Relaxed structures: GaAl2Sb3

One point defect at a time was put into GaAl2Sb3: Al vacancy (site 1 of 2); Sb vacancy (next to 1 Al and 3 Ga). The perfect cell has 24 atoms. Its lattice was held, and the atoms relaxed.

A neutral Al vacancy (site 1 of 2) in GaAl2Sb3 (P3m1), 24-atom cell, relaxed in PBE (VASP):
{"group": "P3m1", "cell": {"a": 8.808, "c": 10.778}, "sites": [["Al", "1c", "2/3", "1/3", 0.3296], ["Al", "3d", 0.1679, 0.3358, 0.3412], ["Al", "3d", 0.3281, 0.1641, 0.6637], ["Ga", "1a", 0, 0, 0.0028], ["Ga", "3d", 0.0113, 0.5057, 0.9948], ["Sb", "1a", 0, 0, 0.256], ["Sb", "1b", "1/3", "2/3", 0.8844], ["Sb", "1c", "2/3", "1/3", 0.5841], ["Sb", "3d", 0.0037, 0.5019, 0.2488], ["Sb", "3d", 0.1803, 0.3605, 0.5937], ["Sb", "3d", 0.3346, 0.1673, 0.9166]]}

A neutral Sb vacancy (next to 1 Al and 3 Ga) in GaAl2Sb3 (P3m1), 24-atom cell, spin-polarized, relaxed in PBE (VASP):
23
Lattice="8.8079 0 0 -4.4039 7.6278 0 0 0 10.778" pbc="T T T"
Ga -2.217 3.902 0.087
Ga 0.196 7.492 0.064
Ga 4.178 7.492 0.064
Sb 2.187 3.693 2.409
Sb 0.004 7.623 2.741
Sb 4.37 7.623 2.741
Sb 6.591 3.837 2.824
Al 2.187 6.205 3.52
Al 0.049 2.563 3.616
Al 4.325 2.563 3.616
Al -2.217 6.413 3.695
Sb 2.187 6.351 6.277
Sb 0.025 2.617 6.354
Sb 4.349 2.617 6.354
Sb -2.217 6.665 6.435
Al 6.591 1.31 7.106
Al -0.095 5.188 7.182
Al 4.469 5.188 7.182
Al 2.187 1.562 7.695
Sb 6.591 1.357 9.846
Sb 0.032 5.017 9.874
Sb 4.341 5.017 9.874
Ga 2.187 3.284 10.254
